Relaxed structures from a DFT study of InGaZnO4 (R3m) with Lu on 11.1% of the In sites (1.4×10²¹ cm⁻³); crystal with Ga and Zn in separate layers, periodic array of neutral dopants, at the undoped r2SCAN lattice

They can include metastable forms, forms that only their symmetry keeps from distorting, and reference structures, such as a clean host or a free molecule. Many lattices were held, and may come from another functional.

A doped cell (9 Ga, 8 In, 1 Lu, 36 O and 9 Zn atoms), relaxed in r2SCAN on the undoped crystal's lattice:
63
Lattice="-4.966 8.6013 0 9.932 0 0 4.966 -0.9557 -8.5883" pbc="T T T"
O 11.587 0.938 -8.025
O 4.967 0.956 -8.047
O 8.274 0.956 -8.047
O 3.303 3.83 -8.045
O 6.62 3.823 -8.039
O 9.938 3.83 -8.044
O 1.654 6.688 -8.047
O 4.981 6.706 -8.029
O 8.26 6.706 -8.029
Ga 4.967 0.958 -6.073
Ga 8.274 0.958 -6.073
Ga 11.587 0.973 -6.064
O 3.317 1.918 -6.104
O 6.621 1.913 -6.081
O 9.925 1.918 -6.104
Ga 3.309 3.827 -6.066
Ga 6.621 3.823 -6.068
Ga 9.932 3.827 -6.066
O 1.655 4.782 -6.074
O 4.965 4.775 -6.103
O 8.276 4.774 -6.102
Ga 1.655 6.692 -6.073
Ga 4.952 6.686 -6.068
Ga 8.289 6.686 -6.068
O 0.006 7.652 -6.097
O 3.304 7.652 -6.096
O 6.621 7.647 -5.949
O 1.655 1.021 -4.123
O 4.959 0.958 -4.117
O 8.282 0.958 -4.117
O -0.005 3.823 -4.111
O 3.314 3.823 -4.111
O 6.62 3.831 -4.115
O -1.602 6.659 -4.125
O 1.655 6.694 -4.115
O 4.912 6.659 -4.125
Lu 6.621 7.647 -3.152
In 6.621 1.915 -3.06
In 3.316 1.922 -3.029
In 9.926 1.922 -3.029
In 1.655 4.782 -3.048
In 4.959 4.772 -3.028
In 8.282 4.772 -3.028
In 0.008 7.647 -3.041
In 3.301 7.647 -3.04
O 3.305 -0.004 -1.998
O 6.621 0.009 -1.992
O 9.937 -0.004 -1.999
O 1.655 2.876 -1.981
O 4.975 2.864 -1.977
O 8.267 2.864 -1.977
O 0.004 5.737 -1.975
O 3.305 5.738 -1.974
O 6.62 5.744 -2.004
Zn 3.31 0.002 -0.031
Zn 6.621 0.005 -0.036
Zn 9.931 0.002 -0.031
Zn 1.655 2.872 -0.015
Zn 4.967 2.869 -0.004
Zn 8.274 2.869 -0.004
Zn 0.001 5.738 -0.006
Zn 3.308 5.738 -0.006
Zn 6.62 5.737 -0.04
